Monoclinic Zr3W3C5 from first principles

This crystal was derived from Hf3W3C5 (Cm; itself made from Nb6C5 by substitution) by replacing Hf by Zr.

How was it computed?
The geometry is from r2SCAN (our DFT code, 500 eV cutoff) under symmetry constraints. Values from PBEsol (our DFT code) and the machine-learned potential MACE-MPA-0 follow a separate relaxation.

Computing times, on virtual CPUs of a shared Intel Xeon (Granite Rapids) server
Method | k-points | One run
r2SCAN (our DFT code) | 7×7×6 | 3.3 min on 2 CPUs
r2SCAN (VASP) | 7×7×6 | not given
PBEsol (our DFT code) | 7×7×6 | 2.6 min on 1 CPU
MACE-MPA-0 | n/a | under 1 s on 1 CPU
One run is the wall time to compute the 11-atom cell from scratch, at fixed geometry with those k-points, plus any analysis of its bands, orbitals and charges, which differs between methods.

The density of states is a broadened average over interpolated bands, and can be 20% or more from the value at the Fermi level itself. The formation energy's elemental references include diamond-cubic C.

What does the calculation predict?
Method | Formation energy (eV/atom) | Volume per atom (Å³) | Bulk modulus (GPa) | Density of states within 0.4 eV of E_F (states/eV per atom)
r2SCAN | −0.551 | 12.53 | n/a | 0.36
PBEsol | −0.528 | 12.25 | n/a | 0.36
MACE-MPA-0 | −0.504 | 12.55 | 246 | n/a

It has no band gap in r2SCAN, and the states at the Fermi level are mainly W d and Zr d.

What is known of its stability?
At 0 K, MACE-MPA-0 finds no imaginary vibration in a supercell of 44 atoms.

Where are the atoms?
data_Zr3W3C5
_symmetry_space_group_name_H-M 'Cm'
_symmetry_Int_Tables_number 8
_cell_length_a 5.521
_cell_length_b 9.546
_cell_length_c 5.55
_cell_angle_alpha 90
_cell_angle_beta 109.57
_cell_angle_gamma 90
loop_
_atom_site_label
_atom_site_fract_x
_atom_site_fract_y
_atom_site_fract_z
C1 0.4882 0 0.4803
C2 0.0049 0.3354 0.0174
C3 0.4967 0.3333 0.4825
Zr1 0.2524 0 0.7297
Zr2 0.2473 0.3285 0.7539
W1 0.7221 0 0.2621
W2 0.2697 0.1811 0.26